AlGa3S4 (C2)

This crystal was built from GaO (Immm) by replacing 25% of the Ga by Al in an ordered pattern, then replacing O by S.

How was it computed?
The geometry is from r2SCAN (500 eV cutoff) under symmetry constraints. Values from the hybrid HSE06 and PBEsol follow a separate relaxation.

Computing times, on virtual CPUs of a shared AMD EPYC server
Method | k-points | One run
r2SCAN | 5×5×5 | 60 s on 1 CPU
PBEsol | 5×5×5 | 31 s on 1 CPU
HSE06 | 3×3×3 | 48 s on 1 CPU
One run is the wall time to compute the 8-atom cell from scratch, at fixed geometry with those k-points, plus any analysis of its bands, orbitals and charges, which differs between methods. Semilocal runs correct the energies, forces and stresses of HSE06 for a coarse k-mesh, and a single run's time leaves them out.

The cell's proportions changed by 28% as it relaxed. A machine-learned potential finds that this structure, once disturbed, distorts and gains at least 54 meV per atom. The formation energy's elemental references include the S8 molecule. The HSE06 k-mesh is coarse, which can put its gap about 0.05 eV off.

Where are the atoms?
data_AlGa3S4
_symmetry_space_group_name_H-M 'C2'
_symmetry_Int_Tables_number 5
_cell_length_a 6.452
_cell_length_b 8.681
_cell_length_c 6.454
_cell_angle_alpha 90
_cell_angle_beta 111.03
_cell_angle_gamma 90
loop_
_atom_site_label
_atom_site_fract_x
_atom_site_fract_y
_atom_site_fract_z
S1 0.2441 0.3048 0.2383
S2 0.2544 0.1916 0.7364
Al1 0 0.6568 0.5
Ga1 0 0.1334 0
Ga2 0 0.8503 0
Ga3 0 0.3667 0.5

What is known of its stability?
At 0 K, r2SCAN finds it unstable, with imaginary vibration at the zone centre (down to 123i cm⁻¹).

What does the calculation predict?
Property | Method and value
Band gap (eV) | r2SCAN gives 1.91, HSE06 gives 2.35, PBEsol gives 1.45
Formation energy (eV/atom) | r2SCAN gives −0.749, HSE06 gives −0.718, PBEsol gives −0.649
Volume per atom (Å³) | r2SCAN gives 21.08, HSE06 gives 21.19, PBEsol gives 20.56
Harmonic-mean electron mass (m_e) | r2SCAN gives 0.341, HSE06 gives 0.326, PBEsol gives 0.306

In r2SCAN the gap is indirect; the valence edge is mainly S p.